Relaxed structures: Zr5GeSb3

In Zr5GeSb3, one Ge atom in 4 was replaced by Al or Ga. All runs used one cell of 36 atoms, in which the atoms and the lattice relaxed.

Zr5GeSb3 (P63/mcm), relaxed in r2SCAN:
{"group": "P6_3/mcm", "cell": {"a": 8.669, "c": 5.863}, "sites": [["Ge", "2b", 0, 0, 0], ["Sb", "6g", 0, 0.3943, 0.25], ["Zr", "4d", "1/3", "2/3", 0], ["Zr", "6g", 0, 0.2642, 0.75]]}

Zr5GeSb3 (P63/mcm), relaxed in PBEsol:
{"group": "P6_3/mcm", "cell": {"a": 8.579, "c": 5.803}, "sites": [["Ge", "2b", 0, 0, 0], ["Sb", "6g", 0, 0.3935, 0.75], ["Zr", "4d", "1/3", "2/3", 0], ["Zr", "6g", 0, 0.2649, 0.25]]}

Zr5GeSb3 (P63/mcm), relaxed in HSE06:
{"group": "P6_3/mcm", "cell": {"a": 8.629, "c": 5.83}, "sites": [["Ge", "2b", 0, 0, 0], ["Sb", "6g", 0, 0.3947, 0.75], ["Zr", "4d", "1/3", "2/3", 0], ["Zr", "6g", 0, 0.2644, 0.25]]}

Al substituting for Ge in Zr5GeSb3 (P63/mcm), 1 in 4, relaxed in r2SCAN:
{"group": "P-31m", "cell": {"a": 8.677, "c": 11.702}, "sites": [["Al", "1a", 0, 0, 0], ["Ge", "1b", 0, 0, 0.5], ["Ge", "2e", 0, 0, 0.2438], ["Sb", "6k", 0, 0.3904, 0.8763], ["Sb", "6k", 0, 0.3948, 0.3749], ["Zr", "2c", "1/3", "2/3", 0], ["Zr", "2d", "1/3", "2/3", 0.5], ["Zr", "4h", "1/3", "2/3", 0.2496], ["Zr", "6k", 0, 0.2627, 0.6258], ["Zr", "6k", 0, 0.2687, 0.1262]]}

Al substituting for Ge in Zr5GeSb3 (P63/mcm), 1 in 4, relaxed in PBEsol:
{"group": "P-31m", "cell": {"a": 8.587, "c": 11.587}, "sites": [["Al", "1a", 0, 0, 0], ["Ge", "1b", 0, 0, 0.5], ["Ge", "2e", 0, 0, 0.2447], ["Sb", "6k", 0, 0.3896, 0.8763], ["Sb", "6k", 0, 0.394, 0.3751], ["Zr", "2c", "1/3", "2/3", 0], ["Zr", "2d", "1/3", "2/3", 0.5], ["Zr", "4h", "1/3", "2/3", 0.2496], ["Zr", "6k", 0, 0.2636, 0.6257], ["Zr", "6k", 0, 0.2695, 0.1266]]}

Al substituting for Ge in Zr5GeSb3 (P63/mcm), 1 in 4, relaxed in HSE06:
{"group": "P-31m", "cell": {"a": 8.637, "c": 11.64}, "sites": [["Al", "1a", 0, 0, 0], ["Ge", "1b", 0, 0, 0.5], ["Ge", "2e", 0, 0, 0.2447], ["Sb", "6k", 0, 0.3909, 0.8763], ["Sb", "6k", 0, 0.3952, 0.3749], ["Zr", "2c", "1/3", "2/3", 0], ["Zr", "2d", "1/3", "2/3", 0.5], ["Zr", "4h", "1/3", "2/3", 0.2496], ["Zr", "6k", 0, 0.2632, 0.6256], ["Zr", "6k", 0, 0.2686, 0.1265]]}

Ga substituting for Ge in Zr5GeSb3 (P63/mcm), 1 in 4, relaxed in r2SCAN:
{"group": "P-31m", "cell": {"a": 8.671, "c": 11.708}, "sites": [["Ga", "1a", 0, 0, 0], ["Ge", "1b", 0, 0, 0.5], ["Ge", "2e", 0, 0, 0.2468], ["Sb", "6k", 0, 0.3918, 0.8759], ["Sb", "6k", 0, 0.3944, 0.3748], ["Zr", "2c", "1/3", "2/3", 0], ["Zr", "2d", "1/3", "2/3", 0.5], ["Zr", "4h", "1/3", "2/3", 0.2497], ["Zr", "6k", 0, 0.2636, 0.6253], ["Zr", "6k", 0, 0.2663, 0.1254]]}

Ga substituting for Ge in Zr5GeSb3 (P63/mcm), 1 in 4, relaxed in PBEsol:
{"group": "P-31m", "cell": {"a": 8.581, "c": 11.59}, "sites": [["Ga", "1a", 0, 0, 0], ["Ge", "1b", 0, 0, 0.5], ["Ge", "2e", 0, 0, 0.2472], ["Sb", "6k", 0, 0.391, 0.8759], ["Sb", "6k", 0, 0.3936, 0.3749], ["Zr", "2c", "1/3", "2/3", 0], ["Zr", "2d", "1/3", "2/3", 0.5], ["Zr", "4h", "1/3", "2/3", 0.2497], ["Zr", "6k", 0, 0.2644, 0.6253], ["Zr", "6k", 0, 0.2671, 0.1256]]}

Ga substituting for Ge in Zr5GeSb3 (P63/mcm), 1 in 4, relaxed in HSE06:
{"group": "P-31m", "cell": {"a": 8.632, "c": 11.643}, "sites": [["Ga", "1a", 0, 0, 0], ["Ge", "1b", 0, 0, 0.5], ["Ge", "2e", 0, 0, 0.2472], ["Sb", "6k", 0, 0.3921, 0.876], ["Sb", "6k", 0, 0.3948, 0.3748], ["Zr", "2c", "1/3", "2/3", 0], ["Zr", "2d", "1/3", "2/3", 0.5], ["Zr", "4h", "1/3", "2/3", 0.2497], ["Zr", "6k", 0, 0.2639, 0.6252], ["Zr", "6k", 0, 0.2666, 0.1258]]}
